Relaxed structures: ScAl2Si

In ScAl2Si, one Al atom in 16 was replaced by Ni or Ge. All runs used one cell of 32 atoms, in which the atoms and the lattice relaxed.

Ni substituting for Al in ScAl2Si (P4/mmm), 1 in 16, relaxed in PBEsol:
{"group": "Fmmm", "cell": {"a": 8.28, "b": 15.645, "c": 15.758}, "sites": [["Al", "4a", 0, 0, 0], ["Al", "8c", 0, 0.25, 0.25], ["Al", "8h", 0, 0.2479, 0], ["Al", "8i", 0, 0, 0.2523], ["Al", "16m", 0, 0.1193, 0.3815], ["Al", "16m", 0, 0.1254, 0.1253], ["Ni", "4b", 0, 0, 0.5], ["Sc", "16j", 0.25, 0.25, 0.1243], ["Sc", "16n", 0.244, 0, 0.1265], ["Si", "16k", 0.25, 0.1251, 0.25], ["Si", "16o", 0.2308, 0.1206, 0.5]]}

Ni substituting for Al in ScAl2Si (P4/mmm), 1 in 16, relaxed in r2SCAN (second run):
{"group": "Fmmm", "cell": {"a": 8.467, "b": 15.613, "c": 15.755}, "sites": [["Al", "4a", 0, 0, 0], ["Al", "8c", 0, 0.25, 0.25], ["Al", "8h", 0, 0.2486, 0], ["Al", "8i", 0, 0, 0.2528], ["Al", "16m", 0, 0.1188, 0.3801], ["Al", "16m", 0, 0.126, 0.1257], ["Ni", "4b", 0, 0, 0.5], ["Sc", "16j", 0.25, 0.25, 0.124], ["Sc", "16n", 0.2416, 0, 0.126], ["Si", "16k", 0.25, 0.1251, 0.25], ["Si", "16o", 0.217, 0.1205, 0.5]]}

Ni substituting for Al in ScAl2Si (P4/mmm), 1 in 16, relaxed in HSE06:
{"group": "Fmmm", "cell": {"a": 8.545, "b": 15.604, "c": 15.738}, "sites": [["Al", "4a", 0, 0, 0], ["Al", "8c", 0, 0.25, 0.25], ["Al", "8h", 0, 0.2477, 0], ["Al", "8i", 0, 0, 0.2531], ["Al", "16m", 0, 0.1184, 0.38], ["Al", "16m", 0, 0.1261, 0.1257], ["Ni", "4b", 0, 0, 0.5], ["Sc", "16j", 0.25, 0.25, 0.124], ["Sc", "16n", 0.2404, 0, 0.1261], ["Si", "16k", 0.25, 0.1252, 0.25], ["Si", "16o", 0.2145, 0.1204, 0.5]]}

Ge substituting for Al in ScAl2Si (P4/mmm), 1 in 16, relaxed in r2SCAN:
{"group": "Fmmm", "cell": {"a": 8.583, "b": 15.65, "c": 15.792}, "sites": [["Al", "4a", 0, 0, 0], ["Al", "8c", 0, 0.25, 0.25], ["Al", "8h", 0, 0.2497, 0], ["Al", "8i", 0, 0, 0.2504], ["Al", "16m", 0, 0.1243, 0.3741], ["Al", "16m", 0, 0.1273, 0.1246], ["Ge", "4b", 0, 0, 0.5], ["Sc", "16k", 0.25, 0.1258, 0.25], ["Sc", "16o", 0.2452, 0.1224, 0.5], ["Si", "16j", 0.25, 0.25, 0.124], ["Si", "16n", 0.2182, 0, 0.1273]]}

Ge substituting for Al in ScAl2Si (P4/mmm), 1 in 16, relaxed in PBEsol:
{"group": "Fmmm", "cell": {"a": 8.478, "b": 15.63, "c": 15.751}, "sites": [["Al", "4a", 0, 0, 0], ["Al", "8c", 0, 0.25, 0.25], ["Al", "8h", 0, 0.2499, 0.5], ["Al", "8i", 0, 0, 0.2501], ["Al", "16m", 0, 0.124, 0.3742], ["Al", "16m", 0, 0.1269, 0.1246], ["Ge", "4b", 0, 0, 0.5], ["Sc", "16k", 0.25, 0.1257, 0.25], ["Sc", "16o", 0.2463, 0.1227, 0.5], ["Si", "16j", 0.25, 0.25, 0.1241], ["Si", "16n", 0.2286, 0, 0.1271]]}

Ge substituting for Al in ScAl2Si (P4/mmm), 1 in 16, relaxed in HSE06:
{"group": "Fmmm", "cell": {"a": 8.622, "b": 15.659, "c": 15.78}, "sites": [["Al", "4b", 0, 0, 0.5], ["Al", "8c", 0, 0.25, 0.25], ["Al", "8h", 0, 0.2498, 0], ["Al", "8i", 0, 0, 0.2495], ["Al", "16m", 0, 0.1233, 0.1258], ["Al", "16m", 0, 0.1274, 0.3754], ["Ge", "4a", 0, 0, 0], ["Sc", "16k", 0.25, 0.1259, 0.25], ["Sc", "16o", 0.246, 0.1226, 0], ["Si", "16j", 0.25, 0.25, 0.124], ["Si", "16n", 0.2197, 0, 0.3727]]}
